Crystal record: Ba2AuSe (Cmcm)

The starting structure is a calculated one from the Alexandria database (agm005755941).

Method
Structure relaxed by r2SCAN in our DFT code. Also run on that structure: the hybrid HSE06 (our DFT code) and r2SCAN+D3(BJ)+SOC (our DFT code). Relaxed separately: PBEsol (our DFT code).

Computing times, on virtual CPUs of a shared AMD EPYC server
Method | k-points | One run
r2SCAN (our DFT code) | 8×8×8 | 1.8 min on 2 CPUs
r2SCAN (VASP) | 8×8×8 | not given
PBEsol (our DFT code) | 8×8×8 | 1.8 min on 1 CPU
r2SCAN+D3(BJ)+SOC (our DFT code) | 8×8×8 | 3 min on 6 CPUs
HSE06 (our DFT code) | 8×8×8 | 73 s on 16 CPUs
HISS (our DFT code) | 8×8×8 | 68 s on 16 CPUs
One run is the wall time to compute the 8-atom cell from scratch, at fixed geometry with those k-points, plus any analysis of its bands, orbitals and charges, which differs between methods.

HSE06 tends to make a metal's bands too wide and its moments too large, so a GGA is often nearer to measurement. The density of states is a broadened average over interpolated bands, and can be 20% or more from the value at the Fermi level itself.

Properties
Property | Method and value
Formation energy (eV/atom) | r2SCAN gives −1.539, PBEsol gives −1.328
Volume per atom (Å³) | r2SCAN gives 35.58, PBEsol gives 33.99
Bulk modulus (GPa) | PBEsol gives 32
Density of states at E_F (states/eV per atom) | r2SCAN gives 0.61, HSE06 gives 0.49, PBEsol gives 0.63, r2SCAN+D3(BJ)+SOC gives 0.53
Shear modulus (GPa) | PBEsol gives 14
Debye temperature from elasticity (K) | PBEsol gives 150
Highest phonon at Γ (cm⁻¹) | PBEsol gives 130

It has no band gap in r2SCAN. It has none in HSE06 or HISS either.

Stability
At 0 K, PBEsol finds no imaginary vibration at the zone centre.

Structure
The crystal is orthorhombic (Cmcm). Its primitive cell in POSCAR format:
Ba2AuSe
1.0
-4.5935 0 0
0 0 -4.8052
-2.2967 -12.8942 0
Se Ba Au
2 4 2
Direct
0.1888 0.25 0.6224
0.8112 0.75 0.3776
0.0626 0.25 0.8748
0.9374 0.75 0.1252
0.3157 0.25 0.3687
0.6843 0.75 0.6313
0.4623 0.25 0.0755
0.5377 0.75 0.9245